Relaxed structures: Ti3Sn

A uniaxial stress strained Ti3Sn along [010]. Positive strain is tensile. Indices refer to the conventional cell of the ordered crystal (Cmcm). On the hexagonal axes of the simpler crystal in which Ti and Sn aren't told apart, [010] is of the type <10-10>. The atoms and the rest of the lattice relaxed, so that the only stress is the imposed one.

Ti3Sn (Cmcm), relaxed in LDA (SIESTA):
{"group": "Cmcm", "cell": {"a": 5.637, "b": 10.331, "c": 4.653}, "sites": [["Sn", "4c", 0, 0.3328, 0.75], ["Ti", "4c", 0, 0.1779, 0.25], ["Ti", "8g", 0.2396, 0.0726, 0.75]]}

Ti3Sn (Cmcm), -1% uniaxial strain along [010], relaxed in r2SCAN (VASP):
{"group": "Cmcm", "cell": {"a": 5.759, "b": 10.395, "c": 4.75}, "sites": [["Sn", "4c", 0, 0.3326, 0.75], ["Ti", "4c", 0, 0.1775, 0.25], ["Ti", "8g", 0.2423, 0.0742, 0.75]]}

Ti3Sn (Cmcm), -1% uniaxial strain along [010], relaxed in PBEsol (GPAW):
{"group": "Cmcm", "cell": {"a": 5.716, "b": 10.271, "c": 4.7}, "sites": [["Sn", "4c", 0, 0.3326, 0.75], ["Ti", "4c", 0, 0.1758, 0.25], ["Ti", "8g", 0.2421, 0.0748, 0.75]]}

Ti3Sn (Cmcm), -1% uniaxial strain along [010], relaxed in LDA (SIESTA):
{"group": "Cmcm", "cell": {"a": 5.659, "b": 10.227, "c": 4.666}, "sites": [["Sn", "4c", 0, 0.3328, 0.75], ["Ti", "4c", 0, 0.1766, 0.25], ["Ti", "8g", 0.2401, 0.0737, 0.75]]}

Ti3Sn (Cmcm), +1% uniaxial strain along [010], relaxed in r2SCAN (VASP):
{"group": "Cmcm", "cell": {"a": 5.716, "b": 10.605, "c": 4.726}, "sites": [["Sn", "4c", 0, 0.3327, 0.75], ["Ti", "4c", 0, 0.1797, 0.25], ["Ti", "8g", 0.2415, 0.0721, 0.75]]}

Ti3Sn (Cmcm), +1% uniaxial strain along [010], relaxed in PBEsol (GPAW):
{"group": "Cmcm", "cell": {"a": 5.671, "b": 10.478, "c": 4.675}, "sites": [["Sn", "4c", 0, 0.3327, 0.75], ["Ti", "4c", 0, 0.1784, 0.25], ["Ti", "8g", 0.2411, 0.0726, 0.75]]}

Ti3Sn (Cmcm), +1% uniaxial strain along [010], relaxed in LDA (SIESTA):
{"group": "Cmcm", "cell": {"a": 5.62, "b": 10.434, "c": 4.639}, "sites": [["Sn", "4c", 0, 0.3328, 0.75], ["Ti", "4c", 0, 0.1786, 0.25], ["Ti", "8g", 0.2394, 0.0717, 0.75]]}

Ti3Sn (Cmcm), +2% uniaxial strain along [010], relaxed in r2SCAN (VASP):
{"group": "Cmcm", "cell": {"a": 5.701, "b": 10.71, "c": 4.712}, "sites": [["Sn", "4c", 0, 0.3328, 0.75], ["Ti", "4c", 0, 0.1804, 0.25], ["Ti", "8g", 0.2413, 0.0713, 0.75]]}

Ti3Sn (Cmcm), +2% uniaxial strain along [010], relaxed in PBEsol (GPAW):
{"group": "Cmcm", "cell": {"a": 5.654, "b": 10.582, "c": 4.662}, "sites": [["Sn", "4c", 0, 0.3327, 0.75], ["Ti", "4c", 0, 0.1791, 0.25], ["Ti", "8g", 0.2408, 0.0717, 0.75]]}

Ti3Sn (Cmcm), +2% uniaxial strain along [010], relaxed in LDA (SIESTA):
{"group": "Cmcm", "cell": {"a": 5.606, "b": 10.537, "c": 4.625}, "sites": [["Sn", "4c", 0, 0.3328, 0.75], ["Ti", "4c", 0, 0.1791, 0.25], ["Ti", "8g", 0.2392, 0.0709, 0.75]]}

Ti3Sn (Cmcm), +2% uniaxial strain along [010], other dimensions held, relaxed in r2SCAN (VASP):
{"group": "Cmcm", "cell": {"a": 5.734, "b": 10.71, "c": 4.738}, "sites": [["Sn", "4c", 0, 0.3328, 0.75], ["Ti", "4c", 0, 0.18, 0.25], ["Ti", "8g", 0.2414, 0.0717, 0.75]]}

Ti3Sn (Cmcm), +2% uniaxial strain along [010], other dimensions held, relaxed in PBEsol (GPAW):
{"group": "Cmcm", "cell": {"a": 5.69, "b": 10.582, "c": 4.688}, "sites": [["Sn", "4c", 0, 0.3328, 0.75], ["Ti", "4c", 0, 0.1787, 0.25], ["Ti", "8g", 0.2409, 0.0721, 0.75]]}

Ti3Sn (Cmcm), +2% uniaxial strain along [010], other dimensions held, relaxed in LDA (SIESTA):
{"group": "Cmcm", "cell": {"a": 5.637, "b": 10.537, "c": 4.653}, "sites": [["Sn", "4c", 0, 0.3329, 0.75], ["Ti", "4c", 0, 0.1788, 0.25], ["Ti", "8g", 0.2392, 0.0712, 0.75]]}
